Relaxed structures: In2AlPAs2

In In2AlPAs2, one Al atom in 8 (next to 1 As and 3 P) was replaced by Zn, Ge or Hg. All runs used one cell of 48 atoms, in which the atoms and the lattice relaxed.

Zn substituting for Al (next to 1 As and 3 P) in In2AlPAs2 (P3m1), 1 in 8, relaxed in r2SCAN:
{"group": "P3m1", "cell": {"a": 8.303, "c": 20.553}, "sites": [["Al", "1a", 0, 0, 0.3731], ["Al", "3d", 0.0003, 0.5002, 0.3731], ["Al", "3d", 0.5026, 0.0053, 0.872], ["As", "1a", 0, 0, 0.4925], ["As", "1a", 0, 0, 0.9908], ["As", "1b", "1/3", "2/3", 0.3369], ["As", "1c", "2/3", "1/3", 0.6663], ["As", "3d", 0.0011, 0.5006, 0.4923], ["As", "3d", 0.0015, 0.5008, 0.9925], ["As", "3d", 0.1661, 0.3321, 0.6687], ["As", "3d", 0.3335, 0.1667, 0.3369], ["In", "1b", "1/3", "2/3", 0.2079], ["In", "1b", "1/3", "2/3", 0.7178], ["In", "1c", "2/3", "1/3", 0.0405], ["In", "1c", "2/3", "1/3", 0.5397], ["In", "3d", 0.1645, 0.3291, 0.0415], ["In", "3d", 0.1665, 0.3331, 0.5415], ["In", "3d", 0.3334, 0.1667, 0.2076], ["In", "3d", 0.3363, 0.1681, 0.7188], ["P", "1b", "1/3", "2/3", 0.8421], ["P", "1c", "2/3", "1/3", 0.1648], ["P", "3d", 0.1669, 0.3338, 0.1656], ["P", "3d", 0.335, 0.1675, 0.842], ["Zn", "1a", 0, 0, 0.8703]]}

Zn substituting for Al (next to 1 As and 3 P) in In2AlPAs2 (P3m1), 1 in 8, relaxed in PBEsol:
{"group": "P3m1", "cell": {"a": 8.276, "c": 20.473}, "sites": [["Al", "1a", 0, 0, 0.3728], ["Al", "3d", 0.0004, 0.5002, 0.3728], ["Al", "3d", 0.5026, 0.0052, 0.8717], ["As", "1a", 0, 0, 0.4926], ["As", "1a", 0, 0, 0.9899], ["As", "1b", "1/3", "2/3", 0.3365], ["As", "1c", "2/3", "1/3", 0.6666], ["As", "3d", 0.0013, 0.5006, 0.4925], ["As", "3d", 0.0019, 0.5009, 0.9925], ["As", "3d", 0.166, 0.3319, 0.6691], ["As", "3d", 0.3335, 0.1668, 0.3366], ["In", "1b", "1/3", "2/3", 0.2075], ["In", "1b", "1/3", "2/3", 0.7181], ["In", "1c", "2/3", "1/3", 0.0404], ["In", "1c", "2/3", "1/3", 0.5398], ["In", "3d", 0.1642, 0.3285, 0.0415], ["In", "3d", 0.1665, 0.333, 0.5418], ["In", "3d", 0.3336, 0.1668, 0.2074], ["In", "3d", 0.3365, 0.1682, 0.7192], ["P", "1b", "1/3", "2/3", 0.8424], ["P", "1c", "2/3", "1/3", 0.1646], ["P", "3d", 0.1668, 0.3337, 0.1655], ["P", "3d", 0.3332, 0.1666, 0.8424], ["Zn", "1a", 0, 0, 0.8697]]}

Zn substituting for Al (next to 1 As and 3 P) in In2AlPAs2 (P3m1), 1 in 8, relaxed in r2SCAN+D3(BJ)-ATM:
{"group": "P3m1", "cell": {"a": 8.271, "c": 20.48}, "sites": [["Al", "1a", 0, 0, 0.373], ["Al", "3d", 0.0004, 0.5002, 0.373], ["Al", "3d", 0.5026, 0.0051, 0.872], ["As", "1a", 0, 0, 0.4924], ["As", "1a", 0, 0, 0.9905], ["As", "1b", "1/3", "2/3", 0.3369], ["As", "1c", "2/3", "1/3", 0.6663], ["As", "3d", 0.0012, 0.5006, 0.4922], ["As", "3d", 0.0016, 0.5008, 0.9925], ["As", "3d", 0.166, 0.3321, 0.6687], ["As", "3d", 0.3335, 0.1667, 0.3369], ["In", "1b", "1/3", "2/3", 0.2079], ["In", "1b", "1/3", "2/3", 0.7179], ["In", "1c", "2/3", "1/3", 0.0405], ["In", "1c", "2/3", "1/3", 0.5396], ["In", "3d", 0.1645, 0.329, 0.0415], ["In", "3d", 0.1665, 0.333, 0.5416], ["In", "3d", 0.3335, 0.1667, 0.2077], ["In", "3d", 0.3363, 0.1682, 0.719], ["P", "1b", "1/3", "2/3", 0.8423], ["P", "1c", "2/3", "1/3", 0.1648], ["P", "3d", 0.1669, 0.3338, 0.1656], ["P", "3d", 0.3348, 0.1674, 0.8421], ["Zn", "1a", 0, 0, 0.8701]]}

Zn substituting for Al (next to 1 As and 3 P) in In2AlPAs2 (P3m1), 1 in 8, relaxed in HSE06:
{"group": "P3m1", "cell": {"a": 8.307, "c": 20.557}, "sites": [["Al", "1a", 0, 0, 0.3732], ["Al", "3d", 0.0003, 0.5002, 0.3731], ["Al", "3d", 0.5027, 0.0055, 0.872], ["As", "1a", 0, 0, 0.4927], ["As", "1a", 0, 0, 0.9915], ["As", "1b", "1/3", "2/3", 0.3367], ["As", "1c", "2/3", "1/3", 0.6662], ["As", "3d", 0.0012, 0.5006, 0.4925], ["As", "3d", 0.0015, 0.5007, 0.9926], ["As", "3d", 0.1661, 0.3322, 0.6688], ["As", "3d", 0.3335, 0.1667, 0.3367], ["In", "1b", "1/3", "2/3", 0.2078], ["In", "1b", "1/3", "2/3", 0.7179], ["In", "1c", "2/3", "1/3", 0.0405], ["In", "1c", "2/3", "1/3", 0.5394], ["In", "3d", 0.1648, 0.3295, 0.0416], ["In", "3d", 0.1665, 0.333, 0.5415], ["In", "3d", 0.3335, 0.1667, 0.2074], ["In", "3d", 0.3366, 0.1683, 0.7187], ["P", "1b", "1/3", "2/3", 0.842], ["P", "1c", "2/3", "1/3", 0.1648], ["P", "3d", 0.167, 0.3339, 0.1656], ["P", "3d", 0.3364, 0.1682, 0.8416], ["Zn", "1a", 0, 0, 0.8706]]}

Ge substituting for Al (next to 1 As and 3 P) in In2AlPAs2 (P3m1), 1 in 8, spin-polarized, relaxed in r2SCAN:
{"group": "P3m1", "cell": {"a": 8.359, "c": 20.42}, "sites": [["Al", "1a", 0, 0, 0.3735], ["Al", "3d", 0.0006, 0.5003, 0.3731], ["Al", "3d", 0.5008, 0.0015, 0.8742], ["As", "1a", 0, 0, 0.4934], ["As", "1a", 0, 0, 0.992], ["As", "1b", "1/3", "2/3", 0.3365], ["As", "1c", "2/3", "1/3", 0.6673], ["As", "3d", 0.001, 0.5005, 0.4929], ["As", "3d", 0.1666, 0.3333, 0.6693], ["As", "3d", 0.3332, 0.1666, 0.3374], ["As", "3d", 0.5005, 0.0009, 0.9938], ["Ge", "1a", 0, 0, 0.87], ["In", "1b", "1/3", "2/3", 0.2065], ["In", "1b", "1/3", "2/3", 0.7168], ["In", "1c", "2/3", "1/3", 0.0415], ["In", "1c", "2/3", "1/3", 0.539], ["In", "3d", 0.1666, 0.3333, 0.5407], ["In", "3d", 0.167, 0.334, 0.0401], ["In", "3d", 0.333, 0.1665, 0.2076], ["In", "3d", 0.3351, 0.1676, 0.716], ["P", "1b", "1/3", "2/3", 0.8426], ["P", "1c", "2/3", "1/3", 0.1661], ["P", "3d", 0.1662, 0.3324, 0.1651], ["P", "3d", 0.3454, 0.1727, 0.8416]]}

Ge substituting for Al (next to 1 As and 3 P) in In2AlPAs2 (P3m1), 1 in 8, spin-polarized, relaxed in PBEsol:
{"group": "P3m1", "cell": {"a": 8.335, "c": 20.353}, "sites": [["Al", "1a", 0, 0, 0.3731], ["Al", "3d", 0.0004, 0.5002, 0.3728], ["Al", "3d", 0.5002, 0.0003, 0.8739], ["As", "1a", 0, 0, 0.4934], ["As", "1a", 0, 0, 0.9927], ["As", "1b", "1/3", "2/3", 0.3363], ["As", "1c", "2/3", "1/3", 0.6682], ["As", "3d", 0.0006, 0.5003, 0.493], ["As", "3d", 0.1667, 0.3335, 0.6692], ["As", "3d", 0.3332, 0.1666, 0.3371], ["As", "3d", 0.5006, 0.0012, 0.9938], ["Ge", "1a", 0, 0, 0.8709], ["In", "1b", "1/3", "2/3", 0.2064], ["In", "1b", "1/3", "2/3", 0.7167], ["In", "1c", "2/3", "1/3", 0.0418], ["In", "1c", "2/3", "1/3", 0.5396], ["In", "3d", 0.1667, 0.3333, 0.5405], ["In", "3d", 0.1674, 0.3348, 0.0404], ["In", "3d", 0.3331, 0.1665, 0.2073], ["In", "3d", 0.3341, 0.1671, 0.716], ["P", "1b", "1/3", "2/3", 0.8425], ["P", "1c", "2/3", "1/3", 0.1661], ["P", "3d", 0.1662, 0.3324, 0.1651], ["P", "3d", 0.3419, 0.1709, 0.8418]]}

Ge substituting for Al (next to 1 As and 3 P) in In2AlPAs2 (P3m1), 1 in 8, spin-polarized, relaxed in r2SCAN+D3(BJ)-ATM:
{"group": "P3m1", "cell": {"a": 8.327, "c": 20.343}, "sites": [["Al", "1a", 0, 0, 0.3735], ["Al", "3d", 0.0006, 0.5003, 0.373], ["Al", "3d", 0.5007, 0.0015, 0.8741], ["As", "1a", 0, 0, 0.4934], ["As", "1a", 0, 0, 0.9916], ["As", "1b", "1/3", "2/3", 0.3364], ["As", "1c", "2/3", "1/3", 0.6673], ["As", "3d", 0.0011, 0.5005, 0.4928], ["As", "3d", 0.1666, 0.3332, 0.6694], ["As", "3d", 0.3332, 0.1666, 0.3374], ["As", "3d", 0.5005, 0.0009, 0.9937], ["Ge", "1a", 0, 0, 0.8696], ["In", "1b", "1/3", "2/3", 0.2065], ["In", "1b", "1/3", "2/3", 0.717], ["In", "1c", "2/3", "1/3", 0.0415], ["In", "1c", "2/3", "1/3", 0.539], ["In", "3d", 0.1666, 0.3333, 0.5408], ["In", "3d", 0.1669, 0.3338, 0.0401], ["In", "3d", 0.333, 0.1665, 0.2076], ["In", "3d", 0.3352, 0.1676, 0.7162], ["P", "1b", "1/3", "2/3", 0.8428], ["P", "1c", "2/3", "1/3", 0.1661], ["P", "3d", 0.1662, 0.3323, 0.165], ["P", "3d", 0.3454, 0.1727, 0.8417]]}

Hg substituting for Al (next to 1 As and 3 P) in In2AlPAs2 (P3m1), 1 in 8, relaxed in r2SCAN:
{"group": "P3m1", "cell": {"a": 8.335, "c": 20.576}, "sites": [["Al", "1a", 0, 0, 0.3733], ["Al", "3d", 0.0004, 0.5002, 0.3732], ["Al", "3d", 0.5023, 0.0046, 0.8723], ["As", "1a", 0, 0, 0.4928], ["As", "1a", 0, 0, 0.9966], ["As", "1b", "1/3", "2/3", 0.3379], ["As", "1c", "2/3", "1/3", 0.6635], ["As", "3d", 0.0017, 0.5008, 0.993], ["As", "3d", 0.0022, 0.5011, 0.4923], ["As", "3d", 0.1662, 0.3324, 0.6688], ["As", "3d", 0.3336, 0.1668, 0.3373], ["Hg", "1a", 0, 0, 0.8667], ["In", "1b", "1/3", "2/3", 0.2095], ["In", "1b", "1/3", "2/3", 0.7174], ["In", "1c", "2/3", "1/3", 0.0404], ["In", "1c", "2/3", "1/3", 0.5373], ["In", "3d", 0.1659, 0.3318, 0.0429], ["In", "3d", 0.1664, 0.3329, 0.5414], ["In", "3d", 0.3337, 0.1668, 0.2079], ["In", "3d", 0.3389, 0.1695, 0.7167], ["P", "1b", "1/3", "2/3", 0.842], ["P", "1c", "2/3", "1/3", 0.165], ["P", "3d", 0.1676, 0.3351, 0.1671], ["P", "3d", 0.3496, 0.1748, 0.8396]]}

Hg substituting for Al (next to 1 As and 3 P) in In2AlPAs2 (P3m1), 1 in 8, relaxed in PBEsol:
{"group": "P3m1", "cell": {"a": 8.306, "c": 20.501}, "sites": [["Al", "1a", 0, 0, 0.373], ["Al", "3d", 0.0004, 0.5002, 0.373], ["Al", "3d", 0.5022, 0.0043, 0.872], ["As", "1a", 0, 0, 0.4929], ["As", "1a", 0, 0, 0.9958], ["As", "1b", "1/3", "2/3", 0.3376], ["As", "1c", "2/3", "1/3", 0.6636], ["As", "3d", 0.002, 0.501, 0.993], ["As", "3d", 0.0026, 0.5013, 0.4924], ["As", "3d", 0.1661, 0.3322, 0.6691], ["As", "3d", 0.3336, 0.1668, 0.337], ["Hg", "1a", 0, 0, 0.8666], ["In", "1b", "1/3", "2/3", 0.2092], ["In", "1b", "1/3", "2/3", 0.7177], ["In", "1c", "2/3", "1/3", 0.0404], ["In", "1c", "2/3", "1/3", 0.5373], ["In", "3d", 0.1657, 0.3313, 0.0431], ["In", "3d", 0.1664, 0.3328, 0.5417], ["In", "3d", 0.3338, 0.1669, 0.2076], ["In", "3d", 0.3393, 0.1696, 0.7171], ["P", "1b", "1/3", "2/3", 0.8422], ["P", "1c", "2/3", "1/3", 0.1649], ["P", "3d", 0.1675, 0.335, 0.167], ["P", "3d", 0.3476, 0.1738, 0.84]]}

Hg substituting for Al (next to 1 As and 3 P) in In2AlPAs2 (P3m1), 1 in 8, relaxed in r2SCAN+D3(BJ)-ATM:
{"group": "P3m1", "cell": {"a": 8.301, "c": 20.508}, "sites": [["Al", "1a", 0, 0, 0.3732], ["Al", "3d", 0.0004, 0.5002, 0.3731], ["Al", "3d", 0.5021, 0.0041, 0.8724], ["As", "1a", 0, 0, 0.4927], ["As", "1a", 0, 0, 0.9962], ["As", "1b", "1/3", "2/3", 0.3379], ["As", "1c", "2/3", "1/3", 0.6633], ["As", "3d", 0.0018, 0.5009, 0.9929], ["As", "3d", 0.0024, 0.5012, 0.4921], ["As", "3d", 0.1662, 0.3323, 0.6688], ["As", "3d", 0.3336, 0.1668, 0.3373], ["Hg", "1a", 0, 0, 0.8665], ["In", "1b", "1/3", "2/3", 0.2096], ["In", "1b", "1/3", "2/3", 0.7176], ["In", "1c", "2/3", "1/3", 0.0405], ["In", "1c", "2/3", "1/3", 0.5371], ["In", "3d", 0.1658, 0.3317, 0.043], ["In", "3d", 0.1664, 0.3328, 0.5415], ["In", "3d", 0.3337, 0.1669, 0.208], ["In", "3d", 0.3391, 0.1696, 0.7169], ["P", "1b", "1/3", "2/3", 0.8421], ["P", "1c", "2/3", "1/3", 0.165], ["P", "3d", 0.1675, 0.3351, 0.1671], ["P", "3d", 0.3498, 0.1749, 0.8397]]}

Hg substituting for Al (next to 1 As and 3 P) in In2AlPAs2 (P3m1), 1 in 8, relaxed in HSE06:
{"group": "P3m1", "cell": {"a": 8.332, "c": 20.594}, "sites": [["Al", "1a", 0, 0, 0.3733], ["Al", "3d", 0.0004, 0.5002, 0.3733], ["Al", "3d", 0.5022, 0.0044, 0.8725], ["As", "1a", 0, 0, 0.4929], ["As", "1a", 0, 0, 0.9968], ["As", "1b", "1/3", "2/3", 0.3376], ["As", "1c", "2/3", "1/3", 0.6635], ["As", "3d", 0.0016, 0.5008, 0.993], ["As", "3d", 0.0022, 0.5011, 0.4924], ["As", "3d", 0.1663, 0.3326, 0.6687], ["As", "3d", 0.3336, 0.1668, 0.337], ["Hg", "1a", 0, 0, 0.8682], ["In", "1b", "1/3", "2/3", 0.2094], ["In", "1b", "1/3", "2/3", 0.7175], ["In", "1c", "2/3", "1/3", 0.0406], ["In", "1c", "2/3", "1/3", 0.5373], ["In", "3d", 0.1661, 0.3322, 0.0431], ["In", "3d", 0.1665, 0.3329, 0.5413], ["In", "3d", 0.3337, 0.1668, 0.2078], ["In", "3d", 0.3389, 0.1695, 0.7168], ["P", "1b", "1/3", "2/3", 0.8417], ["P", "1c", "2/3", "1/3", 0.165], ["P", "3d", 0.1676, 0.3352, 0.167], ["P", "3d", 0.3492, 0.1746, 0.8393]]}
